Relaxed structures: RbKCdO2

Superlattices of RbKCdO2 and TlKCdO2 were built with (001) interfaces. Each has n planes of Rb and then n of Tl, and n was varied. Each stands free: its atoms and lattice relaxed, so the two kinds of layer share one in-plane lattice. The two pure crystals are given unstrained, in the same structure.

RbTlK2Cd2O4 (P4mm), 1 + 1 superlattice, unstable to distortion according to a learned potential, relaxed in PBEsol (VASP):
{"group": "P4mm", "cell": {"a": 3.981, "c": 13.805}, "sites": [["Cd", "1a", 0, 0, 0.3211], ["Cd", "1b", 0.5, 0.5, 0.8379], ["K", "1a", 0, 0, 0.6651], ["K", "1b", 0.5, 0.5, 0.1588], ["O", "1a", 0, 0, 0.1777], ["O", "1a", 0, 0, 0.4633], ["O", "1b", 0.5, 0.5, 0.6953], ["O", "1b", 0.5, 0.5, 0.9813], ["Rb", "1b", 0.5, 0.5, 0.4999], ["Tl", "1a", 0, 0, 0.9977]]}

RbTlK2Cd2O4 (P4mm), 1 + 1 superlattice, unstable to distortion according to a learned potential, relaxed in r2SCAN (VASP):
{"group": "P4mm", "cell": {"a": 4.003, "c": 13.928}, "sites": [["Cd", "1a", 0, 0, 0.3214], ["Cd", "1b", 0.5, 0.5, 0.8378], ["K", "1a", 0, 0, 0.6639], ["K", "1b", 0.5, 0.5, 0.1581], ["O", "1a", 0, 0, 0.1789], ["O", "1a", 0, 0, 0.4628], ["O", "1b", 0.5, 0.5, 0.6959], ["O", "1b", 0.5, 0.5, 0.9802], ["Rb", "1b", 0.5, 0.5, 0.5008], ["Tl", "1a", 0, 0, 0.9984]]}

RbTlK2Cd2O4 (P4mm), 2 + 2 superlattice, unstable to distortion according to a learned potential, relaxed in HSE06 (VASP):
{"group": "P4mm", "cell": {"a": 4.061, "c": 27.948}, "sites": [["Cd", "1a", 0, 0, 0.1646], ["Cd", "1a", 0, 0, 0.6649], ["Cd", "1b", 0.5, 0.5, 0.4074], ["Cd", "1b", 0.5, 0.5, 0.9222], ["K", "1a", 0, 0, 0.3246], ["K", "1a", 0, 0, 0.8354], ["K", "1b", 0.5, 0.5, 0.0822], ["K", "1b", 0.5, 0.5, 0.5777], ["O", "1a", 0, 0, 0.0939], ["O", "1a", 0, 0, 0.2354], ["O", "1a", 0, 0, 0.5943], ["O", "1a", 0, 0, 0.7351], ["O", "1b", 0.5, 0.5, 0.3365], ["O", "1b", 0.5, 0.5, 0.4776], ["O", "1b", 0.5, 0.5, 0.8517], ["O", "1b", 0.5, 0.5, 0.993], ["Rb", "1a", 0, 0, 0.4969], ["Rb", "1b", 0.5, 0.5, 0.7543], ["Tl", "1a", 0, 0, 0.0037], ["Tl", "1b", 0.5, 0.5, 0.2464]]}

RbTlK2Cd2O4 (P4mm), 2 + 2 superlattice, unstable to distortion according to a learned potential, relaxed in PBEsol (VASP):
{"group": "P4mm", "cell": {"a": 3.978, "c": 27.639}, "sites": [["Cd", "1a", 0, 0, 0.1646], ["Cd", "1a", 0, 0, 0.6649], ["Cd", "1b", 0.5, 0.5, 0.4065], ["Cd", "1b", 0.5, 0.5, 0.923], ["K", "1a", 0, 0, 0.3252], ["K", "1a", 0, 0, 0.8365], ["K", "1b", 0.5, 0.5, 0.0836], ["K", "1b", 0.5, 0.5, 0.5781], ["O", "1a", 0, 0, 0.0931], ["O", "1a", 0, 0, 0.2364], ["O", "1a", 0, 0, 0.5935], ["O", "1a", 0, 0, 0.7358], ["O", "1b", 0.5, 0.5, 0.3349], ["O", "1b", 0.5, 0.5, 0.4775], ["O", "1b", 0.5, 0.5, 0.8518], ["O", "1b", 0.5, 0.5, 0.9946], ["Rb", "1a", 0, 0, 0.4959], ["Rb", "1b", 0.5, 0.5, 0.7541], ["Tl", "1a", 0, 0, 0.0031], ["Tl", "1b", 0.5, 0.5, 0.2449]]}

RbTlK2Cd2O4 (P4mm), 2 + 2 superlattice, unstable to distortion according to a learned potential, relaxed in r2SCAN (VASP):
{"group": "P4mm", "cell": {"a": 4.001, "c": 27.876}, "sites": [["Cd", "1a", 0, 0, 0.1646], ["Cd", "1a", 0, 0, 0.6651], ["Cd", "1b", 0.5, 0.5, 0.4067], ["Cd", "1b", 0.5, 0.5, 0.9227], ["K", "1a", 0, 0, 0.325], ["K", "1a", 0, 0, 0.8358], ["K", "1b", 0.5, 0.5, 0.0831], ["K", "1b", 0.5, 0.5, 0.5778], ["O", "1a", 0, 0, 0.0935], ["O", "1a", 0, 0, 0.2359], ["O", "1a", 0, 0, 0.5941], ["O", "1a", 0, 0, 0.7357], ["O", "1b", 0.5, 0.5, 0.3355], ["O", "1b", 0.5, 0.5, 0.4774], ["O", "1b", 0.5, 0.5, 0.8518], ["O", "1b", 0.5, 0.5, 0.9939], ["Rb", "1a", 0, 0, 0.4965], ["Rb", "1b", 0.5, 0.5, 0.7544], ["Tl", "1a", 0, 0, 0.0031], ["Tl", "1b", 0.5, 0.5, 0.2452]]}

TlKCdO2 (I4mm), unstable to distortion according to a learned potential, relaxed in PBEsol (VASP):
{"group": "I4mm", "cell": {"a": 3.997, "c": 13.105}, "sites": [["Cd", "2a", 0, 0, 0.3299], ["K", "2a", 0, 0, 0.6662], ["O", "2a", 0, 0, 0.1784], ["O", "2a", 0, 0, 0.4807], ["Tl", "2a", 0, 0, 0.9939]]}

TlKCdO2 (I4mm), unstable to distortion according to a learned potential, relaxed in r2SCAN (VASP):
{"group": "I4mm", "cell": {"a": 4.036, "c": 13.144}, "sites": [["Cd", "2a", 0, 0, 0.3298], ["K", "2a", 0, 0, 0.6666], ["O", "2a", 0, 0, 0.1782], ["O", "2a", 0, 0, 0.4804], ["Tl", "2a", 0, 0, 0.994]]}
